Relaxed structures: GaAlO3

Films of GaAlO3 with (0001) faces were cut to different thicknesses. Each has the bulk's composition, and bare surfaces. The in-plane lattice was held at the bulk's, and all atoms relaxed.

The (0001) surface of GaAlO3 (R-3), 4.5 Å film, relaxed in PBE (Quantum ESPRESSO):
10
Lattice="4.9342 0 0 -2.4671 4.2732 0 0 0 16.767" pbc="T T F"
Ga 0 2.849 6.984
O 3.354 0.112 7.307
O 0.887 1.312 7.307
O 3.16 2.849 7.307
Al 0 0 8.383
Al 2.467 1.424 8.383
O 1.58 0.112 9.46
O 4.047 1.312 9.46
O 1.774 2.849 9.46
Ga 0 2.849 9.783

The (0001) surface of GaAlO3 (R-3), 8.9 Å film, relaxed in PBE (Quantum ESPRESSO):
20
Lattice="4.9342 0 0 -2.4671 4.2732 0 0 0 21.2367" pbc="T T F"
Ga 0 2.849 7.136
O 3.328 0.142 7.287
O 0.926 1.32 7.287
O 3.147 2.811 7.287
Al 0 0 8.188
Al 2.467 1.424 8.429
O 1.529 0.039 9.439
O 4.136 1.305 9.439
O 1.736 2.93 9.439
Ga 0 2.849 10.322
Ga 0 0 10.914
O 0.798 1.544 11.798
O -1.529 2.81 11.798
O 0.731 4.192 11.798
Al 2.467 1.424 12.808
Al 0 2.849 13.049
O 1.787 0.037 13.949
O 4.008 1.529 13.949
O 1.606 2.707 13.949
Ga 0 0 14.101

The (0001) surface of GaAlO3 (R-3), 13.4 Å film, relaxed in PBE (Quantum ESPRESSO):
30
Lattice="4.9342 0 0 -2.4671 4.2732 0 0 0 25.7064" pbc="T T F"
Ga 0 2.849 7.125
O 3.329 0.14 7.287
O 0.924 1.32 7.287
O 3.148 2.813 7.287
Al 0 0 8.198
Al 2.467 1.424 8.422
O 1.527 0.046 9.44
O 4.131 1.3 9.44
O 1.743 2.928 9.44
Ga 0 2.849 10.301
Ga 0 0 10.948
O 0.787 1.566 11.778
O -1.504 2.808 11.778
O 0.717 4.172 11.778
Al 2.467 1.424 12.628
Al 0 2.849 13.078
O 1.75 0.101 13.929
O 3.971 1.465 13.929
O 1.68 2.707 13.929
Ga 0 0 14.759
Ga 2.467 1.424 15.406
O 0.724 1.345 16.266
O -1.664 2.974 16.266
O 0.94 4.228 16.266
Al 0 2.849 17.284
Al 0 0 17.509
O -0.681 1.46 18.42
O 1.544 2.953 18.42
O -0.862 4.133 18.42
Ga 2.467 1.424 18.582

The (0001) surface of GaAlO3 (R-3), 17.9 Å film, relaxed in PBE (Quantum ESPRESSO):
40
Lattice="4.9342 0 0 -2.4671 4.2732 0 0 0 30.1762" pbc="T T F"
Ga 0 2.849 7.122
O 3.329 0.14 7.282
O 0.924 1.32 7.282
O 3.148 2.813 7.282
Al 0 0 8.193
Al 2.467 1.424 8.418
O 1.527 0.045 9.435
O 4.132 1.3 9.435
O 1.743 2.928 9.435
Ga 0 2.849 10.295
Ga 0 0 10.942
O 0.788 1.565 11.775
O -1.506 2.808 11.775
O 0.718 4.173 11.775
Al 2.467 1.424 12.635
Al 0 2.849 13.068
O 1.757 0.1 13.929
O 3.97 1.471 13.929
O 1.675 2.702 13.929
Ga 0 0 14.739
Ga 2.467 1.424 15.437
O 0.711 1.325 16.247
O -1.675 2.995 16.247
O 0.965 4.226 16.247
Al 0 2.849 17.108
Al 0 0 17.541
O -0.718 1.525 18.402
O 1.506 2.889 18.402
O -0.788 4.132 18.402
Ga 2.467 1.424 19.234
Ga 0 2.849 19.881
O 3.27 0.125 20.741
O 0.94 1.379 20.741
O 3.191 2.769 20.741
Al 0 0 21.758
Al 2.467 1.424 21.984
O 1.543 0.104 22.894
O 4.072 1.284 22.894
O 1.786 2.884 22.894
Ga 0 2.849 23.054
